Relaxed structures: NiPt15

A second Ni atom was put on Pt sites at different distances from the first, in Ni-doped Pt. All runs used one cell of 16 atoms, in which the atoms and the lattice relaxed.

NiPt15 (Im-3m), relaxed in r2SCAN (VASP):
{"group": "Im-3m", "cell": {"a": 7.843}, "sites": [["Ni", "2a", 0, 0, 0], ["Pt", "6b", 0, 0, 0.5], ["Pt", "24h", 0, 0.2474, 0.2474]]}

NiPt15 (Im-3m), relaxed in PBEsol (VASP):
{"group": "Im-3m", "cell": {"a": 7.79}, "sites": [["Ni", "2a", 0, 0, 0], ["Pt", "6b", 0, 0, 0.5], ["Pt", "24h", 0, 0.2476, 0.2476]]}

NiPt7 (Fmmm), close pair, spin-polarized, relaxed in r2SCAN (VASP):
{"group": "Fmmm", "cell": {"a": 7.85, "b": 10.998, "c": 11.061}, "sites": [["Ni", "8i", 0, 0, 0.3758], ["Pt", "8i", 0, 0, 0.1273], ["Pt", "16k", 0.25, 0.1233, 0.25], ["Pt", "16m", 0, 0.2447, 0.3751], ["Pt", "16o", 0.2465, 0.1225, 0.5]]}

NiPt7 (Fmmm), close pair, spin-polarized, relaxed in PBEsol (VASP):
{"group": "Fmmm", "cell": {"a": 7.728, "b": 10.968, "c": 10.978}, "sites": [["Ni", "8h", 0, 0.1243, 0.5], ["Pt", "8h", 0, 0.1272, 0], ["Pt", "16j", 0.25, 0.25, 0.123], ["Pt", "16m", 0, 0.1249, 0.2521], ["Pt", "16n", 0.244, 0, 0.3778]]}

NiPt7 (P4/mmm), far pair, spin-polarized, relaxed in r2SCAN (VASP):
{"group": "P4/mmm", "cell": {"a": 5.534, "c": 3.884}, "sites": [["Ni", "1a", 0, 0, 0], ["Pt", "1c", 0.5, 0.5, 0], ["Pt", "2f", 0, 0.5, 0], ["Pt", "4k", 0.2447, 0.2447, 0.5]]}

NiPt7 (P4/mmm), far pair, spin-polarized, relaxed in PBEsol (VASP):
{"group": "P4/mmm", "cell": {"a": 5.485, "c": 3.864}, "sites": [["Ni", "1a", 0, 0, 0], ["Pt", "1c", 0.5, 0.5, 0], ["Pt", "2f", 0, 0.5, 0], ["Pt", "4k", 0.2452, 0.2452, 0.5]]}
